Computed properties of CsNa2TaTeSe3 (Cm)

This crystal was modelled from CsNa2TaS4 (I-42m) by replacing 75% of the S by Se in an ordered pattern, then replacing S by Te.

VASP relaxed the cell in HSE06, with PBE PAW potentials (Na_pv, Se, Te_GW, Cs_sv, Ta_pv), a 520 eV cutoff, Gaussian smearing of 0.02 eV, 25% exact exchange screened at 0.2 1/Å, and energies, forces and stresses corrected to twice the k-points along each axis by r2SCAN's change. A copy was also relaxed with r2SCAN (VASP) and the machine-learned potential SevenNet-0+D3(BJ).

Computing times, on virtual CPUs of a shared Intel Xeon server
Method | k-points | One run
HSE06 (VASP) | 3×3×3 | 6 min on 16 CPUs
r2SCAN (VASP) | 5×5×5 | 5 min on 2 CPUs
LAK (VASP) | 5×5×5 | 8.2 min on 2 CPUs
HLE17 (VASP) | 5×5×5 | 6.4 min on 2 CPUs
B3LYP (VASP) | 3×3×3 | 3.3 min on 16 CPUs
SevenNet-0+D3(BJ) | n/a | under 1 s on 1 CPU
One run is the wall time to compute the 8-atom cell from scratch, at fixed geometry with those k-points, plus any analysis of its bands, orbitals and charges, which differs between methods. Semilocal runs correct the energies, forces and stresses of HSE06 (VASP) for a coarse k-mesh, and a single run's time leaves them out.

An atom moved by 0.9 Å as the cell relaxed, so its bonds may not be those that it was built with. Spin-orbit coupling is left out of the properties listed below, though the crystal holds Te. The HSE06 k-mesh is coarse, which can put its gap about 0.05 eV off.

The crystal is monoclinic (Cm). Its primitive cell in extended XYZ format, in Å:
8
Lattice="-4.0729 4.0729 4.85 3.9288 -3.9288 4.6079 3.7983 3.6541 -4.729" pbc="T T T"
Na -0.277 3.789 2.742
Na 3.938 0.002 2.621
Se 1.378 1.362 3.205
Se 1.345 -1.345 6.015
Se 2.436 2.276 -1.524
Te -1.605 1.605 5.971
Cs 3.82 -3.82 4.626
Ta -0.014 0.014 4.596

At 0 K, SevenNet-0+D3(BJ) finds almost no stiffness against one strain.

Property | Method and value
Band gap (eV) | HSE06 gives 2.54, r2SCAN gives 2.05
Formation energy (eV/atom) | HSE06 gives −1.089, r2SCAN gives −1.160, SevenNet-0+D3(BJ) gives −0.934
Volume per atom (Å³) | HSE06 gives 35.23, r2SCAN gives 34.44, SevenNet-0+D3(BJ) gives 31.12
Harmonic-mean electron mass (m_e) | r2SCAN gives 0.994

In HSE06 the gap is direct.